Relaxed structures: Pb2FeTaO6

Biaxial strain was applied to Pb2FeTaO6 in the (001) plane. Positive strain is tensile. Indices refer to the conventional cell of the ordered crystal (P4/mmm). The atoms and the rest of the lattice relaxed, so that the only stress is the imposed one.

Pb2FeTaO6 (P4/mmm), +0.8% biaxial strain in the (001) plane, spin-polarized, not the ground state, relaxed in PBEsol:
{"group": "P4/mmm", "cell": {"a": 3.974, "c": 7.955}, "sites": [["Fe", "1b", 0, 0, 0.5], ["O", "2e", 0, 0.5, 0.5], ["O", "2f", 0, 0.5, 0], ["O", "2g", 0, 0, 0.2477], ["Pb", "2h", 0.5, 0.5, 0.2834], ["Ta", "1a", 0, 0, 0]]}

Pb2FeTaO6 (P4/mmm), +1.6% biaxial strain in the (001) plane, spin-polarized, not the ground state, relaxed in PBEsol:
{"group": "P4/mmm", "cell": {"a": 4.006, "c": 7.871}, "sites": [["Fe", "1b", 0, 0, 0.5], ["O", "2e", 0, 0.5, 0.5], ["O", "2f", 0, 0.5, 0], ["O", "2g", 0, 0, 0.2493], ["Pb", "2h", 0.5, 0.5, 0.2837], ["Ta", "1a", 0, 0, 0]]}

Pb2FeTaO6 (P4/mmm), +2.4% biaxial strain in the (001) plane, spin-polarized, not the ground state, relaxed in PBEsol:
{"group": "P4/mmm", "cell": {"a": 4.038, "c": 7.796}, "sites": [["Fe", "1b", 0, 0, 0.5], ["O", "2e", 0, 0.5, 0.5], ["O", "2f", 0, 0.5, 0], ["O", "2g", 0, 0, 0.2507], ["Pb", "2h", 0.5, 0.5, 0.2839], ["Ta", "1a", 0, 0, 0]]}

Pb2FeTaO6 (P4/mmm), +2.4% biaxial strain in the (001) plane, other dimensions held, spin-polarized, not the ground state, relaxed in PBEsol:
{"group": "P4/mmm", "cell": {"a": 4.038, "c": 8.027}, "sites": [["Fe", "1b", 0, 0, 0.5], ["O", "2e", 0, 0.5, 0.5], ["O", "2f", 0, 0.5, 0], ["O", "2g", 0, 0, 0.2458], ["Pb", "2h", 0.5, 0.5, 0.284], ["Ta", "1a", 0, 0, 0]]}
